Relaxed structures: ZrSiC2

Films of ZrSiC2 with (10-10) faces were cut to different thicknesses. Each has the bulk's composition, and bare surfaces. Indices refer to the conventional cell of the ordered crystal (P63mc). The in-plane lattice was held at the bulk's, and all atoms relaxed.

The (10-10) surface of ZrSiC2 (P63mc), 5.9 Å film, relaxed in PBE (GPAW):
16
Lattice="3.3806 0 0 0 10.8959 0 0 0 17.8794" pbc="T T F"
C 0 2.536 6.307
Si 0 0.845 6.908
Zr 1.69 3.558 7.086
C 1.69 10.89 7.434
Zr 1.69 8.317 7.64
C 1.69 5.908 7.653
Si 0 6.126 8.581
C 0 8.105 8.802
C 1.69 2.657 9.077
Si 1.69 0.678 9.298
C 0 0.46 10.227
Zr 0 2.869 10.239
C 0 5.442 10.446
Zr 0 9.006 10.794
Si 1.69 6.293 10.971
C 1.69 7.984 11.573

The (10-10) surface of ZrSiC2 (P63mc), 8.8 Å film, relaxed in PBE (GPAW):
24
Lattice="3.3806 0 0 0 10.8959 0 0 0 20.8071" pbc="T T F"
C 0 2.474 6.358
Si 0 0.804 6.998
Zr 1.69 3.482 7.171
Zr 1.69 8.27 7.452
C 1.69 10.862 7.552
C 1.69 5.829 7.687
Si 0 6.172 8.589
C 0 8.118 8.588
C 1.69 2.633 9.212
Si 1.69 0.736 9.398
Zr 0 3.43 10.229
C 0 0.275 10.332
C 0 5.723 10.475
Zr 0 8.878 10.578
Si 1.69 6.184 11.409
C 1.69 8.081 11.596
Si 0 0.724 12.218
C 0 2.67 12.219
C 1.69 0.381 13.12
C 1.69 5.414 13.256
Zr 1.69 2.822 13.356
Zr 1.69 8.929 13.636
Si 0 6.252 13.809
C 0 7.922 14.449

The (10-10) surface of ZrSiC2 (P63mc), 11.7 Å film, relaxed in PBE (GPAW) (doubtful: the cells may differ in a second way, such as a distortion that only some of them made, so their differences needn't come from the stated change):
32
Lattice="3.3806 0 0 0 10.8959 0 0 0 23.7348" pbc="T T F"
C 0 2.047 6.849
Zr 1.69 8.897 7.102
Si 0 0.325 7.315
Zr 1.69 3.182 7.504
C 1.69 5.379 7.786
C 0 7.942 7.942
Si 0 6.088 8.377
C 1.69 10.646 8.374
C 1.69 2.673 9.634
Si 1.69 0.845 9.963
Zr 0 9.051 9.974
C 0 5.884 10.275
Zr 0 3.587 10.61
C 0 0.372 10.831
Si 1.69 6.433 11.106
C 1.69 8.324 11.077
Si 0 0.985 12.629
C 0 2.876 12.658
C 1.69 5.82 12.904
Zr 1.69 9.035 13.125
C 1.69 0.436 13.46
Zr 1.69 3.603 13.761
Si 0 6.293 13.772
C 0 8.121 14.101
Si 1.69 0.64 15.358
C 0 5.198 15.361
C 1.69 2.494 15.792
C 0 10.827 15.949
Zr 0 8.63 16.231
Si 1.69 5.773 16.42
Zr 0 3.449 16.633
C 1.69 7.495 16.886

The (10-10) surface of ZrSiC2 (P63mc), 14.6 Å film, relaxed in PBE (GPAW) (doubtful: the cells may differ in a second way, such as a distortion that only some of them made, so their differences needn't come from the stated change):
40
Lattice="3.3806 0 0 0 10.8959 0 0 0 26.6624" pbc="T T F"
C 0 1.888 6.886
Zr 1.69 8.768 7.129
Si 0 0.177 7.374
Zr 1.69 3.02 7.533
C 0 7.792 7.937
C 1.69 5.19 8.021
Si 0 5.979 8.523
C 1.69 10.485 8.461
C 1.69 2.49 9.645
Zr 0 8.972 9.961
Si 1.69 0.693 10.062
C 0 5.889 10.437
Zr 0 3.568 10.461
C 0 0.248 10.976
C 1.69 8.309 11.077
Si 1.69 6.444 11.265
C 0 3.022 12.537
Si 0 1.128 12.679
Zr 1.69 9.239 13.033
C 1.69 6.069 13.123
C 1.69 0.621 13.54
Zr 1.69 3.791 13.63
Si 0 6.576 13.983
C 0 8.47 14.125
Si 1.69 0.996 15.398
C 1.69 2.861 15.586
C 0 5.696 15.686
C 0 0.441 16.226
Zr 0 9.016 16.201
Si 1.69 6.141 16.601
Zr 0 3.524 16.701
C 1.69 7.938 17.017
Si 0 0.531 18.14
C 1.69 5.037 18.201
C 1.69 10.638 18.642
C 0 2.344 18.725
Zr 1.69 8.468 19.13
Si 0 5.625 19.288
Zr 1.69 3.32 19.534
C 0 7.336 19.777
